Relaxed structures: Sc3Si2

One point defect at a time was put into Sc3Si2: Si vacancy; Sc vacancy (4-fold site). The perfect cell has 30 atoms. Its lattice was held, and the atoms relaxed.

Sc3Si2 (P4/mbm), relaxed in r2SCAN:
{"group": "P4/mbm", "cell": {"a": 7.006, "c": 3.95}, "sites": [["Sc", "2a", 0, 0, 0], ["Sc", "4h", 0.1744, 0.6744, 0.5], ["Si", "4g", 0.1221, 0.3779, 0]]}

Sc3Si2 (P4/mbm), relaxed in PBEsol:
{"group": "P4/mbm", "cell": {"a": 6.994, "c": 3.829}, "sites": [["Sc", "2a", 0, 0, 0], ["Sc", "4h", 0.1742, 0.6742, 0.5], ["Si", "4g", 0.1225, 0.3775, 0]]}

A neutral Si vacancy in Sc3Si2 (P4/mbm), 30-atom cell, relaxed in r2SCAN:
{"group": "Amm2", "cell": {"a": 11.849, "b": 9.908, "c": 9.908}, "sites": [["Sc", "2b", 0.5, 0, 0.3252], ["Sc", "2b", 0.5, 0, 0.6749], ["Sc", "4c", 0.1656, 0, 0.3249], ["Sc", "4c", 0.1711, 0, 0.6668], ["Sc", "4d", 0, 0.2477, 0.2463], ["Sc", "4e", 0.5, 0.1741, 0.0006], ["Sc", "8f", 0.1699, 0.1756, 0.0038], ["Sc", "8f", 0.3325, 0.2492, 0.7506], ["Si", "2a", 0, 0, 0.1209], ["Si", "4c", 0.3299, 0, 0.8779], ["Si", "4c", 0.3334, 0, 0.1238], ["Si", "4d", 0, 0.1227, 0.5027], ["Si", "8f", 0.3344, 0.1231, 0.4994]]}

A neutral Si vacancy in Sc3Si2 (P4/mbm), 30-atom cell, relaxed in PBEsol:
{"group": "Amm2", "cell": {"a": 11.486, "b": 9.891, "c": 9.891}, "sites": [["Sc", "2b", 0.5, 0, 0.3253], ["Sc", "2b", 0.5, 0, 0.6747], ["Sc", "4c", 0.1657, 0, 0.3258], ["Sc", "4c", 0.1704, 0, 0.6682], ["Sc", "4d", 0, 0.2475, 0.2461], ["Sc", "4e", 0.5, 0.1737, 0.0005], ["Sc", "8f", 0.1689, 0.1744, 0.0033], ["Sc", "8f", 0.3324, 0.2492, 0.7505], ["Si", "2a", 0, 0, 0.122], ["Si", "4c", 0.3303, 0, 0.8773], ["Si", "4c", 0.3335, 0, 0.124], ["Si", "4d", 0, 0.123, 0.5022], ["Si", "8f", 0.3343, 0.1234, 0.4993]]}

A neutral Sc vacancy (4-fold site) in Sc3Si2 (P4/mbm), 30-atom cell, relaxed in r2SCAN:
{"group": "P4/m", "cell": {"a": 7.006, "c": 11.849}, "sites": [["Sc", "1c", 0.5, 0.5, 0], ["Sc", "2g", 0, 0, 0.3428], ["Sc", "2h", 0.5, 0.5, 0.3293], ["Sc", "4k", 0.1765, 0.6704, 0.5], ["Sc", "8l", 0.1715, 0.6846, 0.1624], ["Si", "4j", 0.1273, 0.3918, 0], ["Si", "8l", 0.1213, 0.3768, 0.3306]]}

A neutral Sc vacancy (4-fold site) in Sc3Si2 (P4/mbm), 30-atom cell, relaxed in PBEsol:
{"group": "P4/m", "cell": {"a": 6.994, "c": 11.486}, "sites": [["Sc", "1c", 0.5, 0.5, 0], ["Sc", "2g", 0, 0, 0.3432], ["Sc", "2h", 0.5, 0.5, 0.33], ["Sc", "4k", 0.1759, 0.67, 0.5], ["Sc", "8l", 0.1711, 0.684, 0.1636], ["Si", "4j", 0.128, 0.3916, 0], ["Si", "8l", 0.1217, 0.3764, 0.3307]]}
